Relaxed structures: In2GaTe3

In In2GaTe3, one Ga atom in 4 was replaced by Si or Sn. All runs used one cell of 24 atoms, in which the atoms and the lattice relaxed.

In2GaTe3 (P-3m1), relaxed in PBEsol (VASP):
{"group": "P-3m1", "cell": {"a": 4.273, "c": 10.498}, "sites": [["Ga", "1a", 0, 0, 0], ["In", "2d", "1/3", "2/3", 0.6737], ["Te", "1b", 0, 0, 0.5], ["Te", "2d", "1/3", "2/3", 0.1565]]}

In2GaTe3 (P-3m1), relaxed in LDA (CP2K):
{"group": "P-3m1", "cell": {"a": 4.253, "c": 10.424}, "sites": [["Ga", "1a", 0, 0, 0], ["In", "2d", "1/3", "2/3", 0.6735], ["Te", "1b", 0, 0, 0.5], ["Te", "2d", "1/3", "2/3", 0.1576]]}

Si substituting for Ga in In2GaTe3 (P-3m1), 1 in 4, relaxed in r2SCAN (VASP):
{"group": "P-3m1", "cell": {"a": 8.683, "c": 10.515}, "sites": [["Ga", "3e", 0, 0.5, 0], ["In", "2d", "1/3", "2/3", 0.3228], ["In", "6i", 0.1672, 0.3344, 0.6738], ["Si", "1a", 0, 0, 0], ["Te", "1b", 0, 0, 0.5], ["Te", "2d", "1/3", "2/3", 0.8395], ["Te", "3f", 0, 0.5, 0.5], ["Te", "6i", 0.1624, 0.3248, 0.1562]]}

Si substituting for Ga in In2GaTe3 (P-3m1), 1 in 4, relaxed in PBEsol (VASP):
{"group": "P-3m1", "cell": {"a": 8.57, "c": 10.405}, "sites": [["Ga", "3e", 0, 0.5, 0], ["In", "2d", "1/3", "2/3", 0.3225], ["In", "6i", 0.1671, 0.3342, 0.6738], ["Si", "1a", 0, 0, 0], ["Te", "1b", 0, 0, 0.5], ["Te", "2d", "1/3", "2/3", 0.8436], ["Te", "3f", 0, 0.5, 0.5], ["Te", "6i", 0.1628, 0.3256, 0.1527]]}

Si substituting for Ga in In2GaTe3 (P-3m1), 1 in 4, relaxed in LDA (CP2K):
{"group": "P-3m1", "cell": {"a": 8.525, "c": 10.352}, "sites": [["Ga", "3e", 0, 0.5, 0], ["In", "2d", "1/3", "2/3", 0.3238], ["In", "6i", 0.167, 0.334, 0.6735], ["Si", "1a", 0, 0, 0], ["Te", "1b", 0, 0, 0.5], ["Te", "2d", "1/3", "2/3", 0.8426], ["Te", "3f", 0, 0.5, 0.5], ["Te", "6i", 0.1634, 0.3268, 0.1542]]}

Sn substituting for Ga in In2GaTe3 (P-3m1), 1 in 4, relaxed in r2SCAN (VASP):
{"group": "P-3m1", "cell": {"a": 8.733, "c": 10.672}, "sites": [["Ga", "3e", 0, 0.5, 0], ["In", "2d", "1/3", "2/3", 0.334], ["In", "6i", 0.1673, 0.3345, 0.6733], ["Sn", "1a", 0, 0, 0], ["Te", "1b", 0, 0, 0.5], ["Te", "2d", "1/3", "2/3", 0.8372], ["Te", "3f", 0, 0.5, 0.5], ["Te", "6i", 0.1691, 0.3382, 0.1666]]}

Sn substituting for Ga in In2GaTe3 (P-3m1), 1 in 4, relaxed in PBEsol (VASP):
{"group": "P-3m1", "cell": {"a": 8.629, "c": 10.516}, "sites": [["Ga", "3e", 0, 0.5, 0], ["In", "2d", "1/3", "2/3", 0.3343], ["In", "6i", 0.167, 0.334, 0.6738], ["Sn", "1a", 0, 0, 0], ["Te", "1b", 0, 0, 0.5], ["Te", "2d", "1/3", "2/3", 0.8425], ["Te", "3f", 0, 0.5, 0.5], ["Te", "6i", 0.1706, 0.3412, 0.1626]]}

Sn substituting for Ga in In2GaTe3 (P-3m1), 1 in 4, relaxed in LDA (CP2K):
{"group": "P-3m1", "cell": {"a": 8.581, "c": 10.454}, "sites": [["Ga", "3e", 0, 0.5, 0], ["In", "2d", "1/3", "2/3", 0.3345], ["In", "6i", 0.1669, 0.3339, 0.6734], ["Sn", "1a", 0, 0, 0], ["Te", "1b", 0, 0, 0.5], ["Te", "2d", "1/3", "2/3", 0.8415], ["Te", "3f", 0, 0.5, 0.5], ["Te", "6i", 0.1702, 0.3405, 0.1629]]}
